Crystal record: BaAgSbO4 (P-42c)

This crystal was derived from BaAgPS4 (I-4) by replacing S by O, then rearranging the Ag and Ba atoms into a pattern of space group P-42c, then replacing P by Sb.

r2SCAN: meta-GGA DFT (VASP), gave the structure
HSE06: hybrid DFT (VASP), at the r2SCAN geometry
PBEsol: plane-wave DFT (VASP), relaxed for itself
SevenNet-0+D3(BJ): machine-learned potential, relaxed for itself

Computing times, on virtual CPUs of a shared Intel Xeon server
Method | k-points | One run
r2SCAN (VASP) | 5×5×3 | 4.1 min on 2 CPUs
PBEsol (VASP) | 5×5×3 | 5.2 min on 1 CPU
TASK (VASP) | 5×5×3 | 6 min on 1 CPU
LAK (VASP) | 5×5×3 | 4.6 min on 6 CPUs
HSE06 (VASP) | 3×3×2 | 4.8 min on 16 CPUs
HSE06+BSE (VASP) | 5×5×3 | 35 min on 16 CPUs
SevenNet-0+D3(BJ) | n/a | under 1 s on 1 CPU
One run is the wall time to compute the 14-atom cell from scratch, at fixed geometry with those k-points, plus any analysis of its bands, orbitals and charges, which differs between methods. The time of a method with +BSE in its name includes its semilocal bands and screening, but not the run whose gap it borrows.

Spin-orbit coupling is left out of the properties listed below, though the crystal holds Sb. Optical values are for the mean permittivity over polarisations, from direct transitions, broadened by 0.1 eV or more, and lack excitons, local fields and phonons. They have a k-mesh of their own, which can leave them a few per cent off. For HSE06 they come from the transitions of r2SCAN, all moved by the difference between the direct gaps, which can jump by a few tenths of an eV where that gap changes its k-point or its bands. The onset of absorption is not the band gap. In tests on known crystals, it was typically 23% too low in PBEsol and 8% too low in r2SCAN, but 9% too high with the hybrid HSE06. They have a k-mesh of their own (8×8×4), which can leave them a few per cent off. In tests on transparent crystals, the index at 589 nm was typically 11% too high in PBEsol and 6% too high in r2SCAN, and 3 or 4% off with the hybrid HSE06. In tests on known crystals, the index and extinction at 193 nm were typically 0.1 off, and at times 0.6. A method whose gap is too narrow can find absorption in a crystal that is really transparent at that wavelength.

Tetragonal, P-42c (No. 112), with a = 5.791 Å, c = 9.607 Å
Sb 2b (1/2, 0, 1/4)
O 8n (0.306, 0.180, 0.365)
Ag 2e (0, 0, 0)
Ba 2f (1/2, 1/2, 0)

Ba has 4 O at 2.52 Å; Ag has 4 O at 2.43 Å; Sb has 4 O at 1.89 Å.

At 0 K, SevenNet-0+D3(BJ) finds it unstable against strain.

Property | r2SCAN | HSE06 | PBEsol | SevenNet-0+D3(BJ)
Band gap (eV) | 1.81 | 3.05 | 1.30 | n/a
Formation energy (eV/atom) | −1.540 | n/a | −1.408 | −1.416
Volume per atom (Å³) | 23.01 | n/a | 22.40 | 23.49
Onset of strong absorption (10 per μm), in eV | n/a | 4.32 | n/a | n/a
Reflectance at 589 nm (%) | 10.1 | 7.4 | 12.8 | n/a
Refractive index at 589 nm | 1.93 | 1.75 | 2.08 | n/a
Extinction coefficient at 193 nm | 0.44 | 0.51 | 0.71 | n/a
Harmonic-mean electron mass (m_e) | 0.493 | n/a | 0.481 | n/a

In r2SCAN the valence edge is mainly Ag d and O p. TASK in the program VASP disagrees on the harmonic-mean electron mass, giving 0.624 m_e. Excitons were added by the Bethe-Salpeter equation (HSE06+BSE, in VASP), on r2SCAN bands moved rigidly to the gap of HSE06. In tests, such excitons' binding energies lay 10 to 90% above those of published calculations. The ions are held still. In a polar crystal their screening weakens the real binding, at times severalfold if it is well under 1 eV. HSE06's gap is often 1 to 3 eV too narrow in a wide-gap crystal, and about 1 eV in a thin film, which puts the excitons too low by as much, and an index up to 15% too high. In HSE06+BSE, the lowest direct exciton's binding energy is 0.84 eV, the lowest bright exciton's energy is 2.24 eV and the onset of strong absorption is 2.24 eV. The binding energy counts from the smallest direct gap, and that exciton is bright.